Crystal record: YAg2Al2 (I4/mmm)

This crystal was built from YAu2Al2 (I4/mmm) by replacing Au by Ag.

r2SCAN: meta-GGA DFT (our DFT code), gave the structure
HSE06: hybrid DFT (our DFT code), relaxed for itself
PBEsol: plane-wave DFT (VASP), relaxed for itself
PBEsol+SOC: plane-wave DFT (our DFT code), relaxed for itself

Computing times, on virtual CPUs of a shared AMD EPYC server
Method | k-points | One run
r2SCAN (our DFT code) | 9×9×9 | 35 s on 1 CPU
r2SCAN (VASP) | 9×9×9 | not given
PBEsol (VASP) | 9×9×9 | not given
PBEsol+SOC (our DFT code) | 9×9×9 | 58 s on 1 CPU
r2SCAN+SOC (our DFT code) | 9×9×9 | 84 s on 1 CPU
HSE06 (our DFT code) | 7×7×7 | 70 s on 4 CPUs
One run is the wall time to compute the 5-atom cell from scratch, at fixed geometry with those k-points, plus any analysis of its bands, orbitals and charges, which differs between methods.

HSE06 tends to make a metal's bands too wide and its moments too large, so a GGA is often nearer to measurement. The density of states is a broadened average over interpolated bands, and can be 20% or more from the value at the Fermi level itself.

Formation energy (eV/atom): r2SCAN gives −0.319, HSE06 gives −0.322, PBEsol gives −0.328, PBEsol+SOC gives −0.334
Volume per atom (Å³): r2SCAN gives 20.00, HSE06 gives 20.16, PBEsol gives 19.55, PBEsol+SOC gives 19.55
Density of states at E_F (states/eV per atom): r2SCAN gives 0.47, HSE06 gives 0.37, PBEsol gives 0.52, PBEsol+SOC gives 0.53
Highest phonon at Γ (cm⁻¹): HSE06 gives 280, PBEsol gives 294

It has no band gap in r2SCAN. It has none in HSE06 either. GAM in the program VASP disagrees on the formation energy, giving 0.108 eV/atom.

At 0 K, PBEsol finds no imaginary vibration at the zone centre.

The crystal is tetragonal (I4/mmm). Its primitive cell in POSCAR format:
YAg2Al2
1.0
0 -4.1919 0
-4.1919 0 0
2.0959 -2.0959 -5.6914
Al Y Ag
2 1 2
Direct
0.75 0.75 0.5
0.25 0.25 0.5
0 0 0
0.3833 0.6167 0.2333
0.6167 0.3833 0.7667